Relaxed structures: CSiO4

A uniaxial stress strained CSiO4 along [110]. Positive strain is tensile. Indices refer to the conventional cell of the ordered crystal (I41md). The atoms and the rest of the lattice relaxed, so that the only stress is the imposed one.

CSiO4 (I41md), relaxed in r2SCAN (VASP):
{"group": "I4_1md", "cell": {"a": 5.486, "c": 7.544}, "sites": [["C", "4a", 0, 0, 0.1618], ["O", "8b", 0, 0.2114, 0.1615], ["O", "8b", 0, 0.2577, 0.7103], ["Si", "4a", 0, 0, 0.5945]]}

CSiO4 (I41md), -2.4% uniaxial strain along [110], relaxed in r2SCAN (VASP):
{"group": "Fdd2", "cell": {"a": 7.572, "b": 7.835, "c": 7.617}, "sites": [["C", "8a", 0, 0, 0.8373], ["O", "16b", 0.1032, 0.3907, 0.3374], ["O", "16b", 0.1201, 0.1224, 0.5406], ["Si", "8a", 0, 0, 0.4067]]}

CSiO4 (I41md), -2.4% uniaxial strain along [110], relaxed in PBEsol (VASP):
{"group": "Fdd2", "cell": {"a": 7.595, "b": 7.859, "c": 7.61}, "sites": [["C", "8a", 0, 0, 0.837], ["O", "16b", 0.1035, 0.3902, 0.3375], ["O", "16b", 0.1199, 0.1222, 0.5408], ["Si", "8a", 0, 0, 0.4065]]}

CSiO4 (I41md), -1.2% uniaxial strain along [110], relaxed in r2SCAN (VASP):
{"group": "Fdd2", "cell": {"a": 7.665, "b": 7.797, "c": 7.579}, "sites": [["C", "8a", 0, 0, 0.1623], ["O", "16b", 0.1045, 0.1076, 0.1621], ["O", "16b", 0.1206, 0.3782, 0.9598], ["Si", "8a", 0, 0, 0.5939]]}

CSiO4 (I41md), -1.2% uniaxial strain along [110], relaxed in PBEsol (VASP):
{"group": "Fdd2", "cell": {"a": 7.688, "b": 7.82, "c": 7.572}, "sites": [["C", "8a", 0, 0, 0.1625], ["O", "16b", 0.1049, 0.108, 0.162], ["O", "16b", 0.1205, 0.3784, 0.9597], ["Si", "8a", 0, 0, 0.5942]]}

CSiO4 (I41md), +1.2% uniaxial strain along [110], relaxed in r2SCAN (VASP):
{"group": "Fdd2", "cell": {"a": 7.72, "b": 7.852, "c": 7.509}, "sites": [["C", "8a", 0, 0, 0.0888], ["O", "16b", 0.1037, 0.3932, 0.5891], ["O", "16b", 0.1206, 0.1216, 0.7891], ["Si", "8a", 0, 0, 0.6548]]}

CSiO4 (I41md), +1.2% uniaxial strain along [110], relaxed in PBEsol (VASP):
{"group": "Fdd2", "cell": {"a": 7.744, "b": 7.875, "c": 7.499}, "sites": [["C", "8a", 0, 0, 0.0887], ["O", "16b", 0.1041, 0.3928, 0.5893], ["O", "16b", 0.1204, 0.1214, 0.7892], ["Si", "8a", 0, 0, 0.6543]]}

CSiO4 (I41md), +2.4% uniaxial strain along [110], relaxed in r2SCAN (VASP):
{"group": "Fdd2", "cell": {"a": 7.682, "b": 7.945, "c": 7.476}, "sites": [["C", "8a", 0, 0, 0.0895], ["O", "16b", 0.1016, 0.3921, 0.5898], ["O", "16b", 0.1201, 0.1221, 0.7884], ["Si", "8a", 0, 0, 0.654]]}

CSiO4 (I41md), +2.4% uniaxial strain along [110], relaxed in PBEsol (VASP):
{"group": "Fdd2", "cell": {"a": 7.706, "b": 7.968, "c": 7.465}, "sites": [["C", "8a", 0, 0, 0.0894], ["O", "16b", 0.1021, 0.3918, 0.5901], ["O", "16b", 0.1199, 0.1218, 0.7885], ["Si", "8a", 0, 0, 0.6535]]}

CSiO4 (I41md), +2.4% uniaxial strain along [110], other dimensions held, relaxed in r2SCAN (VASP):
{"group": "Fdd2", "cell": {"a": 7.758, "b": 7.945, "c": 7.543}, "sites": [["C", "8a", 0, 0, 0.0894], ["O", "16b", 0.1021, 0.3933, 0.5897], ["O", "16b", 0.1205, 0.122, 0.7884], ["Si", "8a", 0, 0, 0.6544]]}

CSiO4 (I41md), +2.4% uniaxial strain along [110], other dimensions held, relaxed in PBEsol (VASP):
{"group": "Fdd2", "cell": {"a": 7.781, "b": 7.968, "c": 7.535}, "sites": [["C", "8a", 0, 0, 0.0892], ["O", "16b", 0.1025, 0.393, 0.5899], ["O", "16b", 0.1204, 0.1217, 0.7885], ["Si", "8a", 0, 0, 0.654]]}
